Relaxed structures: Bi3SbTe6

Sheets with different numbers of (100) layers were taken from layered Bi3SbTe6, stacked as in the bulk. Indices refer to the conventional cell of the ordered crystal (Cm). On the hexagonal axes of the simpler crystal in which Sb and Bi aren't told apart, (100) is of the type {0001}. Each sheet stands free in vacuum, and its atoms and in-plane lattice relaxed.

Bi3SbTe6 (Cm), relaxed in r2SCAN+D3(BJ):
{"group": "Cm", "cell": {"a": 21.036, "b": 4.362, "c": 7.566, "beta": 96.85}, "sites": [["Bi", "2a", 0.0948, 0.5, 0.1986], ["Bi", "2a", 0.0987, 0, 0.6987], ["Bi", "2a", 0.4044, 0.5, 0.3004], ["Sb", "2a", 0.4013, 0, 0.803], ["Te", "2a", 0.1795, 0, 0.3911], ["Te", "2a", 0.1796, 0.5, 0.895], ["Te", "2a", 0.3218, 0, 0.0995], ["Te", "2a", 0.3225, 0.5, 0.6151], ["Te", "2a", 0.4981, 0.5, 0.9964], ["Te", "2a", 0.4992, 0, 0.5023]]}

Bi3SbTe6 (Cm), relaxed in rVV10:
{"group": "Cm", "cell": {"a": 20.808, "b": 4.465, "c": 7.739, "beta": 97.12}, "sites": [["Bi", "2a", 0.0983, 0, 0.7004], ["Bi", "2a", 0.3991, 0.5, 0.3002], ["Bi", "2a", 0.4023, 0, 0.8003], ["Sb", "2a", 0.1014, 0.5, 0.1987], ["Te", "2a", 0.0007, 0.5, 0.498], ["Te", "2a", 0.0016, 0, 0.0031], ["Te", "2a", 0.1825, 0, 0.3883], ["Te", "2a", 0.183, 0.5, 0.9009], ["Te", "2a", 0.3154, 0.5, 0.6066], ["Te", "2a", 0.3158, 0, 0.1036]]}

A sheet of Bi3SbTe6 (Cm), 1 layer, relaxed in r2SCAN+D3(BJ):
10
Lattice="4.3413 0 0 0 7.5359 0 0 0 20.5901" pbc="T T F"
Te 2.171 6.344 6.535
Te 0 2.449 6.556
Sb 2.171 1.232 8.203
Bi 0 5.032 8.269
Te 0 0.021 10.234
Te 2.171 3.749 10.263
Bi 2.171 6.28 12.27
Bi 0 2.521 12.363
Te 0 5.04 14.037
Te 2.171 1.243 14.059

A sheet of Bi3SbTe6 (Cm), 1 layer, relaxed in rVV10:
10
Lattice="4.4158 0 0 0 7.6591 0 0 0 20.5901" pbc="T T F"
Te 0 2.492 6.486
Te 2.208 6.441 6.464
Sb 2.208 1.254 8.17
Bi 0 5.11 8.222
Te 0 0.021 10.24
Te 2.208 3.811 10.264
Bi 2.208 6.385 12.315
Bi 0 2.563 12.395
Te 2.208 1.265 14.126
Te 0 5.124 14.108

A sheet of Bi3SbTe6 (Cm), 2 layers, relaxed in r2SCAN+D3(BJ):
20
Lattice="4.3501 0 0 0 7.5485 0 0 0 30.9142" pbc="T T F"
Te 0 2.457 6.477
Te 2.175 6.363 6.453
Sb 2.175 1.244 8.12
Bi 0 5.05 8.179
Te 0 0.024 10.15
Te 2.175 3.761 10.17
Bi 2.175 6.296 12.175
Bi 0 2.533 12.258
Te 2.175 1.25 13.95
Te 0 5.054 13.95
Te 0 0.053 16.96
Te 2.175 3.714 16.975
Sb 0 2.488 18.626
Bi 2.175 6.29 18.695
Te 2.175 1.279 20.646
Te 0 5.007 20.677
Bi 0 7.541 22.681
Bi 2.175 3.773 22.774
Te 2.175 6.302 24.441
Te 0 2.496 24.466

A sheet of Bi3SbTe6 (Cm), 2 layers, relaxed in rVV10:
20
Lattice="4.4373 0 0 0 7.6958 0 0 0 30.9142" pbc="T T F"
Te 2.219 6.481 6.437
Te 0 2.505 6.463
Sb 2.219 1.27 8.135
Bi 0 5.145 8.179
Te 0 0.017 10.204
Te 2.219 3.834 10.216
Bi 0 2.58 12.327
Bi 2.219 6.418 12.264
Te 2.219 1.275 14.06
Te 0 5.146 14.07
Te 0 0.044 16.845
Te 2.219 3.801 16.856
Sb 0 2.541 18.544
Bi 2.219 6.411 18.615
Te 2.219 1.309 20.603
Te 0 5.108 20.634
Bi 0 7.692 22.675
Bi 2.219 3.847 22.761
Te 0 2.548 24.479
Te 2.219 6.429 24.455

A sheet of Bi3SbTe6 (Cm), 3 layers, relaxed in r2SCAN+D3(BJ):
30
Lattice="4.3563 0 0 0 7.5577 0 0 0 41.2384" pbc="T T F"
Te 2.178 6.375 6.437
Te 0 2.462 6.461
Sb 2.178 1.249 8.101
Bi 0 5.061 8.16
Te 0 0.026 10.126
Te 2.178 3.77 10.145
Bi 2.178 6.308 12.146
Bi 0 2.541 12.226
Te 2.178 1.256 13.917
Te 0 5.063 13.92
Te 0 0.061 16.881
Te 2.178 3.723 16.901
Sb 0 2.501 18.546
Bi 2.178 6.307 18.608
Te 2.178 1.282 20.564
Te 0 5.02 20.583
Bi 0 7.557 22.585
Bi 2.178 3.787 22.663
Te 0 2.506 24.352
Te 2.178 6.314 24.354
Te 2.178 1.31 27.315
Te 0 4.975 27.332
Sb 2.178 3.747 28.981
Bi 0 7.554 29.046
Te 0 2.536 30.994
Te 2.178 6.272 31.023
Bi 2.178 1.249 33.027
Bi 0 5.034 33.114
Te 0 0.007 34.782
Te 2.178 3.759 34.804

A sheet of Bi3SbTe6 (Cm), 3 layers, relaxed in rVV10:
30
Lattice="4.4455 0 0 0 7.7092 0 0 0 41.2384" pbc="T T F"
Te 2.223 6.495 6.426
Te 0 2.511 6.452
Sb 2.223 1.275 8.12
Bi 0 5.157 8.164
Te 0 0.018 10.186
Te 2.223 3.844 10.198
Bi 2.223 6.432 12.241
Bi 0 2.588 12.303
Te 2.223 1.28 14.034
Te 0 5.157 14.045
Te 0 0.051 16.807
Te 2.223 3.81 16.82
Sb 0 2.557 18.503
Bi 2.223 6.432 18.567
Te 2.223 1.308 20.567
Te 0 5.121 20.586
Bi 0 7.708 22.63
Bi 2.223 3.86 22.698
Te 0 2.556 24.424
Te 2.223 6.438 24.429
Te 2.223 1.327 27.196
Te 0 5.09 27.205
Sb 2.223 3.828 28.891
Bi 0 7.704 28.962
Te 0 2.594 30.946
Te 2.223 6.401 30.976
Bi 2.223 1.278 33.015
Bi 0 5.137 33.101
Te 0 0.014 34.79
Te 2.223 3.836 34.814
